Relaxed structures: VB

Films of VB with (100) faces were cut to different thicknesses. Each has the bulk's composition, and bare surfaces. The in-plane lattice was held at the bulk's, and all atoms relaxed.

VB (Cmcm), relaxed in LDA (our DFT code):
{"group": "Cmcm", "cell": {"a": 2.99, "b": 7.912, "c": 2.924}, "sites": [["B", "4c", 0, 0.4374, 0.75], ["V", "4c", 0, 0.1478, 0.75]]}

The (100) surface of VB (Cmcm), 4.5 Å film, relaxed in r2SCAN (our DFT code):
12
Lattice="2.9571 0 0 0 8.0042 0 0 0 16.015" pbc="T T F"
B 0.739 0.436 6.598
V 0.739 2.88 6.57
V 2.218 5.124 6.57
B 2.218 7.568 6.598
V 2.218 1.221 8.008
B 2.218 3.494 8.008
B 0.739 4.51 8.008
V 0.739 6.783 8.008
B 0.739 0.436 9.417
V 0.739 2.88 9.445
V 2.218 5.124 9.445
B 2.218 7.568 9.417

The (100) surface of VB (Cmcm), 4.5 Å film, relaxed in PBEsol (Quantum ESPRESSO):
12
Lattice="2.9472 0 0 0 7.9704 0 0 0 16.015" pbc="T T F"
B 0.737 0.439 6.607
V 0.737 2.869 6.58
V 2.21 5.101 6.58
B 2.21 7.532 6.607
V 2.21 1.22 8.008
B 2.21 3.474 8.008
B 0.737 4.497 8.008
V 0.737 6.751 8.008
B 0.737 0.439 9.408
V 0.737 2.869 9.435
V 2.21 5.101 9.435
B 2.21 7.532 9.408

The (100) surface of VB (Cmcm), 4.5 Å film, relaxed in LDA (our DFT code):
12
Lattice="2.9244 0 0 0 7.9123 0 0 0 16.015" pbc="T T F"
B 0.731 0.433 6.621
V 0.731 2.847 6.593
V 2.193 5.065 6.593
B 2.193 7.479 6.621
V 2.193 1.215 8.008
B 2.193 3.452 8.008
B 0.731 4.46 8.008
V 0.731 6.697 8.008
B 0.731 0.433 9.394
V 0.731 2.847 9.422
V 2.193 5.065 9.422
B 2.193 7.479 9.394

The (100) surface of VB (Cmcm), 6.0 Å film, relaxed in r2SCAN (our DFT code):
16
Lattice="2.9571 0 0 0 8.0042 0 0 0 17.5225" pbc="T T F"
B 0.739 0.43 6.517
B 2.218 7.575 6.517
V 0.739 2.933 6.632
V 2.218 5.071 6.632
V 2.218 1.211 7.903
V 0.739 6.793 7.903
B 2.218 3.502 8.102
B 0.739 4.502 8.102
B 0.739 0.5 9.421
B 2.218 7.504 9.421
V 0.739 2.791 9.62
V 2.218 5.213 9.62
V 2.218 1.069 10.891
V 0.739 6.935 10.891
B 2.218 3.573 11.005
B 0.739 4.432 11.005

The (100) surface of VB (Cmcm), 6.0 Å film, relaxed in PBEsol (Quantum ESPRESSO):
16
Lattice="2.9472 0 0 0 7.9704 0 0 0 17.5225" pbc="T T F"
B 0.737 0.435 6.527
B 2.21 7.535 6.527
V 0.737 2.915 6.644
V 2.21 5.055 6.644
V 2.21 1.205 7.909
V 0.737 6.765 7.909
B 2.21 3.484 8.106
B 0.737 4.486 8.106
B 0.737 0.501 9.416
B 2.21 7.469 9.416
V 0.737 2.78 9.614
V 2.21 5.191 9.614
V 2.21 1.07 10.878
V 0.737 6.9 10.878
B 2.21 3.55 10.996
B 0.737 4.421 10.996

The (100) surface of VB (Cmcm), 6.0 Å film, relaxed in LDA (our DFT code):
16
Lattice="2.9244 0 0 0 7.9123 0 0 0 17.5225" pbc="T T F"
B 0.731 0.43 6.543
B 2.193 7.482 6.543
V 0.731 2.894 6.666
V 2.193 5.018 6.666
V 2.193 1.2 7.911
V 0.731 6.712 7.911
B 2.193 3.461 8.118
B 0.731 4.451 8.118
B 0.731 0.495 9.404
B 2.193 7.417 9.404
V 0.731 2.756 9.611
V 2.193 5.156 9.611
V 2.193 1.062 10.857
V 0.731 6.85 10.857
B 2.193 3.526 10.98
B 0.731 4.386 10.98

The (100) surface of VB (Cmcm), 7.5 Å film, relaxed in r2SCAN (our DFT code):
20
Lattice="2.9571 0 0 0 8.0042 0 0 0 19.0301" pbc="T T F"
B 0.739 0.438 6.582
V 0.739 2.903 6.567
V 2.218 5.101 6.567
B 2.218 7.566 6.582
V 2.218 1.213 7.966
B 2.218 3.501 8.012
B 0.739 4.503 8.012
V 0.739 6.792 7.966
B 0.739 0.488 9.515
V 0.739 2.833 9.515
V 2.218 5.171 9.515
B 2.218 7.516 9.515
B 2.218 3.501 11.018
B 0.739 4.503 11.018
V 2.218 1.213 11.065
V 0.739 6.792 11.065
B 0.739 0.438 12.448
B 2.218 7.566 12.448
V 0.739 2.903 12.463
V 2.218 5.101 12.463

The (100) surface of VB (Cmcm), 7.5 Å film, relaxed in PBEsol (Quantum ESPRESSO):
20
Lattice="2.9472 0 0 0 7.9704 0 0 0 19.0301" pbc="T T F"
B 0.737 0.443 6.595
V 0.737 2.881 6.586
V 2.21 5.089 6.586
B 2.21 7.527 6.595
V 2.21 1.206 7.975
B 2.21 3.484 8.02
B 0.737 4.487 8.02
V 0.737 6.765 7.975
B 0.737 0.491 9.515
V 0.737 2.82 9.515
V 2.21 5.15 9.515
B 2.21 7.479 9.515
B 2.21 3.484 11.01
B 0.737 4.487 11.01
V 2.21 1.206 11.055
V 0.737 6.765 11.055
B 0.737 0.443 12.435
V 0.737 2.881 12.444
V 2.21 5.089 12.444
B 2.21 7.527 12.435

The (100) surface of VB (Cmcm), 7.5 Å film, relaxed in LDA (our DFT code):
20
Lattice="2.9244 0 0 0 7.9123 0 0 0 19.0301" pbc="T T F"
B 0.731 0.438 6.621
V 0.731 2.861 6.61
V 2.193 5.051 6.61
B 2.193 7.475 6.621
V 2.193 1.199 7.987
B 2.193 3.461 8.034
B 0.731 4.451 8.034
V 0.731 6.713 7.987
B 0.731 0.485 9.515
V 0.731 2.798 9.515
V 2.193 5.115 9.515
B 2.193 7.427 9.515
V 2.193 1.199 11.043
B 2.193 3.461 10.996
B 0.731 4.451 10.996
V 0.731 6.713 11.043
B 0.731 0.438 12.409
V 0.731 2.861 12.42
V 2.193 5.051 12.42
B 2.193 7.475 12.409

The (100) surface of VB (Cmcm), 9.0 Å film, relaxed in r2SCAN (our DFT code):
24
Lattice="2.9571 0 0 0 8.0042 0 0 0 20.5376" pbc="T T F"
B 0.739 0.433 6.55
B 2.218 7.571 6.55
V 0.739 2.93 6.588
V 2.218 5.074 6.588
V 2.218 1.216 7.923
V 0.739 6.788 7.923
B 2.218 3.498 8.05
B 0.739 4.506 8.05
B 0.739 0.492 9.46
B 2.218 7.513 9.46
V 0.739 2.829 9.556
V 2.218 5.175 9.556
V 2.218 1.173 10.982
V 0.739 6.831 10.982
B 2.218 3.51 11.077
B 0.739 4.494 11.077
B 0.739 0.504 12.488
B 2.218 7.5 12.488
V 0.739 2.786 12.614
V 2.218 5.218 12.614
V 2.218 1.072 13.949
V 0.739 6.932 13.949
B 2.218 3.569 13.988
B 0.739 4.435 13.988

The (100) surface of VB (Cmcm), 9.0 Å film, relaxed in PBEsol (Quantum ESPRESSO):
24
Lattice="2.9472 0 0 0 7.9704 0 0 0 20.5376" pbc="T T F"
B 0.737 0.439 6.568
V 0.737 2.909 6.61
V 2.21 5.062 6.61
B 2.21 7.532 6.568
V 2.21 1.21 7.939
V 0.737 6.76 7.939
B 2.21 3.481 8.061
B 0.737 4.49 8.061
B 0.737 0.493 9.466
B 2.21 7.478 9.466
V 0.737 2.817 9.558
V 2.21 5.154 9.558
V 2.21 1.169 10.979
V 0.737 6.802 10.979
B 2.21 3.492 11.071
B 0.737 4.478 11.071
B 0.737 0.504 12.477
B 2.21 7.466 12.477
V 0.737 2.775 12.599
V 2.21 5.195 12.599
V 2.21 1.077 13.927
V 0.737 6.894 13.927
B 2.21 3.546 13.97
B 0.737 4.424 13.97

The (100) surface of VB (Cmcm), 9.0 Å film, relaxed in LDA (our DFT code):
24
Lattice="2.9244 0 0 0 7.9123 0 0 0 20.5376" pbc="T T F"
B 0.731 0.434 6.597
V 0.731 2.887 6.643
V 2.193 5.026 6.643
B 2.193 7.479 6.597
V 2.193 1.204 7.955
V 0.731 6.708 7.955
B 2.193 3.458 8.082
B 0.731 4.454 8.082
B 0.731 0.487 9.471
B 2.193 7.426 9.471
V 0.731 2.794 9.566
V 2.193 5.118 9.566
V 2.193 1.162 10.971
V 0.731 6.75 10.971
B 2.193 3.469 11.067
B 0.731 4.443 11.067
B 0.731 0.498 12.455
B 2.193 7.414 12.455
V 0.731 2.752 12.582
V 2.193 5.16 12.582
V 2.193 1.069 13.895
B 2.193 3.523 13.94
B 0.731 4.39 13.94
V 0.731 6.843 13.895
